Relaxed structures: Pt2ZnGa2

In Pt2ZnGa2, one Zn atom in 6 was replaced by Cu or Ag. All runs used one cell of 30 atoms, in which the atoms and the lattice relaxed.

Pt2ZnGa2 (P-3m1), relaxed in r2SCAN:
{"group": "P-3m1", "cell": {"a": 4.242, "c": 5.184}, "sites": [["Ga", "2d", "1/3", "2/3", 0.6519], ["Pt", "2d", "1/3", "2/3", 0.1711], ["Zn", "1a", 0, 0, 0]]}

Pt2ZnGa2 (P-3m1), relaxed in HSE12s:
{"group": "P-3m1", "cell": {"a": 4.264, "c": 5.159}, "sites": [["Ga", "2d", "1/3", "2/3", 0.6512], ["Pt", "2d", "1/3", "2/3", 0.1679], ["Zn", "1a", 0, 0, 0]]}

Cu substituting for Zn in Pt2ZnGa2 (P-3m1), 1 in 6, relaxed in r2SCAN:
{"group": "P-31m", "cell": {"a": 7.328, "c": 10.382}, "sites": [["Cu", "1a", 0, 0, 0], ["Ga", "6k", 0, 0.3303, 0.8272], ["Ga", "6k", 0, 0.3343, 0.3258], ["Pt", "6k", 0, 0.3332, 0.5862], ["Pt", "6k", 0, 0.3333, 0.086], ["Zn", "1b", 0, 0, 0.5], ["Zn", "2c", "1/3", "2/3", 0], ["Zn", "2d", "1/3", "2/3", 0.5]]}

Cu substituting for Zn in Pt2ZnGa2 (P-3m1), 1 in 6, relaxed in PBEsol:
{"group": "P-31m", "cell": {"a": 7.306, "c": 10.338}, "sites": [["Cu", "1a", 0, 0, 0], ["Ga", "6k", 0, 0.3301, 0.8269], ["Ga", "6k", 0, 0.3345, 0.3254], ["Pt", "6k", 0, 0.3331, 0.585], ["Pt", "6k", 0, 0.3332, 0.0847], ["Zn", "1b", 0, 0, 0.5], ["Zn", "2c", "1/3", "2/3", 0], ["Zn", "2d", "1/3", "2/3", 0.5]]}

Cu substituting for Zn in Pt2ZnGa2 (P-3m1), 1 in 6, relaxed in r2SCAN+SOC:
{"group": "P-31m", "cell": {"a": 7.323, "c": 10.366}, "sites": [["Cu", "1a", 0, 0, 0], ["Ga", "6k", 0, 0.3306, 0.8267], ["Ga", "6k", 0, 0.3344, 0.3253], ["Pt", "6k", 0, 0.333, 0.0852], ["Pt", "6k", 0, 0.333, 0.5854], ["Zn", "1b", 0, 0, 0.5], ["Zn", "2c", "1/3", "2/3", 0], ["Zn", "2d", "1/3", "2/3", 0.5]]}

Cu substituting for Zn in Pt2ZnGa2 (P-3m1), 1 in 6, relaxed in HSE12s:
{"group": "P-31m", "cell": {"a": 7.364, "c": 10.336}, "sites": [["Cu", "1a", 0, 0, 0], ["Ga", "6k", 0, 0.3293, 0.8272], ["Ga", "6k", 0, 0.3345, 0.3257], ["Pt", "6k", 0, 0.3332, 0.5846], ["Pt", "6k", 0, 0.3343, 0.085], ["Zn", "1b", 0, 0, 0.5], ["Zn", "2c", "1/3", "2/3", 0], ["Zn", "2d", "1/3", "2/3", 0.5]]}

Cu substituting for Zn in Pt2ZnGa2 (P-3m1), 1 in 6, relaxed in HSE06:
{"group": "P-31m", "cell": {"a": 7.367, "c": 10.352}, "sites": [["Cu", "1a", 0, 0, 0], ["Ga", "6k", 0, 0.3295, 0.827], ["Ga", "6k", 0, 0.3344, 0.3255], ["Pt", "6k", 0, 0.3332, 0.5845], ["Pt", "6k", 0, 0.334, 0.0847], ["Zn", "1b", 0, 0, 0.5], ["Zn", "2c", "1/3", "2/3", 0], ["Zn", "2d", "1/3", "2/3", 0.5]]}

Ag substituting for Zn in Pt2ZnGa2 (P-3m1), 1 in 6, relaxed in r2SCAN:
{"group": "P-31m", "cell": {"a": 7.375, "c": 10.401}, "sites": [["Ag", "1a", 0, 0, 0], ["Ga", "6k", 0, 0.3241, 0.8268], ["Ga", "6k", 0, 0.3339, 0.3284], ["Pt", "6k", 0, 0.3336, 0.5856], ["Pt", "6k", 0, 0.3473, 0.0906], ["Zn", "1b", 0, 0, 0.5], ["Zn", "2c", "1/3", "2/3", 0], ["Zn", "2d", "1/3", "2/3", 0.5]]}

Ag substituting for Zn in Pt2ZnGa2 (P-3m1), 1 in 6, relaxed in PBEsol:
{"group": "P-31m", "cell": {"a": 7.354, "c": 10.348}, "sites": [["Ag", "1a", 0, 0, 0], ["Ga", "6k", 0, 0.3237, 0.8269], ["Ga", "6k", 0, 0.3343, 0.3279], ["Pt", "6k", 0, 0.3335, 0.5846], ["Pt", "6k", 0, 0.3467, 0.0889], ["Zn", "1b", 0, 0, 0.5], ["Zn", "2c", "1/3", "2/3", 0], ["Zn", "2d", "1/3", "2/3", 0.5]]}

Ag substituting for Zn in Pt2ZnGa2 (P-3m1), 1 in 6, relaxed in r2SCAN+SOC:
{"group": "P-31m", "cell": {"a": 7.371, "c": 10.382}, "sites": [["Ag", "1a", 0, 0, 0], ["Ga", "6k", 0, 0.3244, 0.8263], ["Ga", "6k", 0, 0.3341, 0.3278], ["Pt", "6k", 0, 0.3335, 0.5848], ["Pt", "6k", 0, 0.3472, 0.0896], ["Zn", "1b", 0, 0, 0.5], ["Zn", "2c", "1/3", "2/3", 0], ["Zn", "2d", "1/3", "2/3", 0.5]]}

Ag substituting for Zn in Pt2ZnGa2 (P-3m1), 1 in 6, relaxed in HSE12s:
{"group": "P-31m", "cell": {"a": 7.41, "c": 10.351}, "sites": [["Ag", "1a", 0, 0, 0], ["Ga", "6k", 0, 0.3254, 0.8266], ["Ga", "6k", 0, 0.3335, 0.3278], ["Pt", "6k", 0, 0.3338, 0.5841], ["Pt", "6k", 0, 0.3463, 0.0887], ["Zn", "1b", 0, 0, 0.5], ["Zn", "2c", "1/3", "2/3", 0], ["Zn", "2d", "1/3", "2/3", 0.5]]}

Ag substituting for Zn in Pt2ZnGa2 (P-3m1), 1 in 6, relaxed in HSE06:
{"group": "P-31m", "cell": {"a": 7.413, "c": 10.368}, "sites": [["Ag", "1a", 0, 0, 0], ["Ga", "6k", 0, 0.3249, 0.8265], ["Ga", "6k", 0, 0.3334, 0.3276], ["Pt", "6k", 0, 0.3339, 0.584], ["Pt", "6k", 0, 0.3464, 0.0885], ["Zn", "1b", 0, 0, 0.5], ["Zn", "2c", "1/3", "2/3", 0], ["Zn", "2d", "1/3", "2/3", 0.5]]}
